Relaxed structures: PdNiZn2

Superlattices of PdNiZn2 and PtNiZn2 were built with (001) interfaces. Each has n planes of Pd and then n of Pt, and n was varied. Indices refer to the conventional cell of the ordered crystal (Pmmm). On the tetragonal axes of the simpler crystal in which Ni and Pd aren't told apart, (001) is of the type {100}. Each stands free: its atoms and lattice relaxed, so the two kinds of layer share one in-plane lattice. The two pure crystals are given unstrained, in the same structure.

PdPtNi2Zn4 (Pmmm), 2 + 2 superlattice, relaxed in PBE:
{"group": "Pmmm", "cell": {"a": 2.825, "b": 3.366, "c": 22.462}, "sites": [["Ni", "1a", 0, 0, 0], ["Ni", "1c", 0, 0, 0.5], ["Ni", "2q", 0, 0, 0.25], ["Pd", "2q", 0, 0, 0.3749], ["Pt", "2q", 0, 0, 0.1249], ["Zn", "2t", 0.5, 0.5, 0.0584], ["Zn", "2t", 0.5, 0.5, 0.1914], ["Zn", "2t", 0.5, 0.5, 0.3085], ["Zn", "2t", 0.5, 0.5, 0.4414]]}
